Relaxed structures: CoPd2

In CoPd2, the spins of the Co atoms were started parallel, alternating in sign from one plane of Co to the next, or absent. Indices refer to the conventional cell of the ordered crystal (C2/m). On the hexagonal axes of the simpler crystal in which Co and Pd aren't told apart, (010) is of the type {11-20}. The atoms, the lattice and the sizes of the moments relaxed in each state.

CoPd2 (C2/m), spins ferromagnetic, relaxed in PBEsol:
{"group": "C2/m", "cell": {"a": 10.092, "b": 2.681, "c": 6.187, "beta": 106.08}, "sites": [["Co", "4i", 0.1541, 0, 0.027], ["Pd", "4i", 0.0278, 0.5, 0.2698], ["Pd", "4i", 0.1889, 0, 0.6403]]}

CoPd2 (C2/m), spins alternating (010) planes, relaxed in r2SCAN:
{"group": "C2/m", "cell": {"a": 10.277, "b": 2.704, "c": 6.308, "beta": 105.99}, "sites": [["Co", "4i", 0.1356, 0, 0.0248], ["Pd", "4i", 0.0267, 0.5, 0.2915], ["Pd", "4i", 0.2001, 0, 0.6564]]}

CoPd2 (started in C2/m), spins alternating (010) planes, relaxed in PBEsol:
{"group": "P2/m", "cell": {"a": 6.214, "b": 2.672, "c": 10.148, "beta": 106.02}, "sites": [["Co", "2m", 0.0247, 0, 0.1279], ["Co", "2n", 0.0247, 0.5, 0.6281], ["Pd", "2m", 0.2953, 0, 0.5281], ["Pd", "2m", 0.3398, 0, 0.8002], ["Pd", "2n", 0.2955, 0.5, 0.0281], ["Pd", "2n", 0.3399, 0.5, 0.3003]]}

CoPd2 (C2/m), no spin, relaxed in r2SCAN:
{"group": "C2/m", "cell": {"a": 10.082, "b": 2.718, "c": 6.201, "beta": 108.31}, "sites": [["Co", "4i", 0.169, 0, 0.0433], ["Pd", "4i", 0.0229, 0.5, 0.2429], ["Pd", "4i", 0.1793, 0, 0.6253]]}

CoPd2 (C2/m), no spin, relaxed in PBEsol:
{"group": "C2/m", "cell": {"a": 10.135, "b": 2.68, "c": 6.098, "beta": 107.34}, "sites": [["Co", "4i", 0.165, 0, 0.0386], ["Pd", "4i", 0.0242, 0.5, 0.2496], ["Pd", "4i", 0.1812, 0, 0.6283]]}
